Hf2GeSn (R3m)

This crystal was modelled from Si2GeSn (R3m; itself made from Si by substitution) by replacing Si by Hf.

Method
The geometry is from PBEsol (VASP, 500 eV cutoff) under symmetry constraints. Values from the machine-learned potential PET-OMat-S and PBE (GPAW) follow a separate relaxation.

Computing times, on virtual CPUs of a shared server
Method | k-points | One run
PBEsol (VASP) | 9×9×9 | not given
PBE (GPAW) | 9×9×9 | 2.6 min on 8 CPUs
MS2 (GPAW) | 9×9×9 | 9.7 min on 8 CPUs
PET-OMat-S | n/a | under 1 s on 1 CPU
One run is the wall time to compute the 4-atom cell from scratch, at fixed geometry with those k-points, plus any analysis of its bands, orbitals and charges, which differs between methods.

An atom moved by 1.3 Å as the cell relaxed, so its bonds may not be those that it was built with. The cell's proportions changed by 34% as it relaxed. A machine-learned potential finds that this structure, once disturbed, distorts and gains at least 146 meV per atom. The density of states is a broadened average over interpolated bands, and can be 20% or more from the value at the Fermi level itself. The Fermi velocity is from interpolated bands, which at times puts it 10 to 20% too low.

Structure
The crystal is trigonal (R3m). Its primitive cell in fractional coordinates:
a, b, c = 3.563, 3.563, 8.048 Å; α, β, γ = 102.79°, 102.79°, 60°
Hf 0.0735 0.0735 0.2206
Hf 0.2183 0.2183 0.655
Ge 0.8132 0.8132 0.4397
Sn 0.6449 0.6449 0.9347

Stability
At 0 K, PET-OMat-S finds almost no stiffness against one strain.

Properties
Formation energy (eV/atom): PBEsol gives −0.273, PET-OMat-S gives −0.233
Volume per atom (Å³): PBEsol gives 21.38, PET-OMat-S gives 22.17, PBE gives 22.37
Density of states at E_F (states/eV per atom): PBEsol gives 0.59, PBE gives 0.61
Mean Fermi velocity (10⁵ m/s): PBEsol gives 2.7, PBE gives 2.7

It has no band gap in PBEsol, and the states at the Fermi level are mainly Hf d.